Relaxed structures: Sc4NiPt3Cu4Sn4

Biaxial strain was applied to Sc4NiPt3Cu4Sn4 in the (001) plane. Positive strain is tensile. The atoms and the rest of the lattice relaxed, so that the only stress is the imposed one.

Sc4NiPt3Cu4Sn4 (P-43m), +1% biaxial strain in the (001) plane, relaxed in r2SCAN (VASP):
{"group": "P-42m", "cell": {"a": 6.5, "c": 6.32}, "sites": [["Cu", "1a", 0, 0, 0], ["Cu", "1d", 0.5, 0.5, 0], ["Cu", "2f", 0, 0.5, 0.5], ["Ni", "1c", 0, 0, 0.5], ["Pt", "1b", 0.5, 0.5, 0.5], ["Pt", "2e", 0, 0.5, 0], ["Sc", "4n", 0.2474, 0.2474, 0.252], ["Sn", "4n", 0.2429, 0.2429, 0.7433]]}

Sc4NiPt3Cu4Sn4 (P-43m), +1% biaxial strain in the (001) plane, relaxed in PBEsol (VASP):
{"group": "P-42m", "cell": {"a": 6.456, "c": 6.273}, "sites": [["Cu", "1a", 0, 0, 0], ["Cu", "1d", 0.5, 0.5, 0], ["Cu", "2f", 0, 0.5, 0.5], ["Ni", "1c", 0, 0, 0.5], ["Pt", "1b", 0.5, 0.5, 0.5], ["Pt", "2e", 0, 0.5, 0], ["Sc", "4n", 0.2474, 0.2474, 0.2521], ["Sn", "4n", 0.2429, 0.2429, 0.7433]]}

Sc4NiPt3Cu4Sn4 (P-43m), +2% biaxial strain in the (001) plane, relaxed in r2SCAN (VASP):
{"group": "P-42m", "cell": {"a": 6.565, "c": 6.219}, "sites": [["Cu", "1a", 0, 0, 0], ["Cu", "1d", 0.5, 0.5, 0], ["Cu", "2f", 0, 0.5, 0.5], ["Ni", "1c", 0, 0, 0.5], ["Pt", "1b", 0.5, 0.5, 0.5], ["Pt", "2e", 0, 0.5, 0], ["Sc", "4n", 0.2475, 0.2475, 0.2514], ["Sn", "4n", 0.2428, 0.2428, 0.7435]]}

Sc4NiPt3Cu4Sn4 (P-43m), +2% biaxial strain in the (001) plane, relaxed in PBEsol (VASP):
{"group": "P-42m", "cell": {"a": 6.52, "c": 6.169}, "sites": [["Cu", "1a", 0, 0, 0], ["Cu", "1d", 0.5, 0.5, 0], ["Cu", "2f", 0, 0.5, 0.5], ["Ni", "1c", 0, 0, 0.5], ["Pt", "1b", 0.5, 0.5, 0.5], ["Pt", "2e", 0, 0.5, 0], ["Sc", "4n", 0.2474, 0.2474, 0.2515], ["Sn", "4n", 0.2428, 0.2428, 0.7435]]}

Sc4NiPt3Cu4Sn4 (P-43m), +3% biaxial strain in the (001) plane, relaxed in r2SCAN (VASP):
{"group": "P-42m", "cell": {"a": 6.629, "c": 6.132}, "sites": [["Cu", "1a", 0, 0, 0], ["Cu", "1d", 0.5, 0.5, 0], ["Cu", "2f", 0, 0.5, 0.5], ["Ni", "1c", 0, 0, 0.5], ["Pt", "1b", 0.5, 0.5, 0.5], ["Pt", "2e", 0, 0.5, 0], ["Sc", "4n", 0.2476, 0.2476, 0.2508], ["Sn", "4n", 0.2427, 0.2427, 0.7437]]}

Sc4NiPt3Cu4Sn4 (P-43m), +3% biaxial strain in the (001) plane, relaxed in PBEsol (VASP):
{"group": "P-42m", "cell": {"a": 6.584, "c": 6.083}, "sites": [["Cu", "1a", 0, 0, 0], ["Cu", "1d", 0.5, 0.5, 0], ["Cu", "2f", 0, 0.5, 0.5], ["Ni", "1c", 0, 0, 0.5], ["Pt", "1b", 0.5, 0.5, 0.5], ["Pt", "2e", 0, 0.5, 0], ["Sc", "4n", 0.2474, 0.2474, 0.2509], ["Sn", "4n", 0.2427, 0.2427, 0.7437]]}

Sc4NiPt3Cu4Sn4 (P-43m), +3% biaxial strain in the (001) plane, other dimensions held, relaxed in r2SCAN (VASP):
{"group": "P-42m", "cell": {"a": 6.629, "c": 6.436}, "sites": [["Cu", "1a", 0, 0, 0], ["Cu", "1d", 0.5, 0.5, 0], ["Cu", "2f", 0, 0.5, 0.5], ["Ni", "1c", 0, 0, 0.5], ["Pt", "1b", 0.5, 0.5, 0.5], ["Pt", "2e", 0, 0.5, 0], ["Sc", "4n", 0.2485, 0.2485, 0.251], ["Sn", "4n", 0.2428, 0.2428, 0.7433]]}

Sc4NiPt3Cu4Sn4 (P-43m), +3% biaxial strain in the (001) plane, other dimensions held, relaxed in PBEsol (VASP):
{"group": "P-42m", "cell": {"a": 6.584, "c": 6.392}, "sites": [["Cu", "1a", 0, 0, 0], ["Cu", "1d", 0.5, 0.5, 0], ["Cu", "2f", 0, 0.5, 0.5], ["Ni", "1c", 0, 0, 0.5], ["Pt", "1b", 0.5, 0.5, 0.5], ["Pt", "2e", 0, 0.5, 0], ["Sc", "4n", 0.2483, 0.2483, 0.2511], ["Sn", "4n", 0.2429, 0.2429, 0.7433]]}
